TaMn3Zn4 (Cmmm)

This crystal was built from TiMn3Zn4 (Cmmm; itself made from MnZn by substitution) by replacing Ti by Ta.

The geometry is from PBEsol (VASP, 500 eV cutoff) under symmetry constraints.

Computing times, on virtual CPUs of a shared server
Method | k-points | One run
PBEsol (VASP) | 6×6×13 | 2.7 min on 6 CPUs
One run is the wall time to compute the 8-atom cell from scratch, at fixed geometry with those k-points, plus any analysis of its bands, orbitals and charges, which differs between methods.

The density of states is a broadened average over interpolated bands, and can be 20% or more from the value at the Fermi level itself. The formation energy's elemental references include antiferromagnetic fcc Mn. The spins were started parallel, and another order may lie lower.

Property | PBEsol
Formation energy (eV/atom) | 0.085
Spin moment per atom (μB) | 0.98
Volume per atom (Å³) | 13.49
Density of states at E_F (states/eV per atom) | 0.65

It has no band gap in PBEsol, and the states at the Fermi level are mainly Mn d. The machine-learned potential SevenNet-l3i5 has no result, as it relaxes the crystal to another structure.

In PBEsol it is unstable against its elements.

The crystal is orthorhombic (Cmmm). Its primitive cell in extended XYZ format, in Å:
8
Lattice="3.6302 -5.4612 0 3.6302 5.4612 0 0 0 2.7219" pbc="T T T"
Ta 0 0 0
Mn 3.63 0 0
Mn 3.63 -2.869 0
Mn 3.63 2.869 0
Zn 1.952 -1.438 1.361
Zn 5.308 -1.438 1.361
Zn 1.952 1.438 1.361
Zn 5.308 1.438 1.361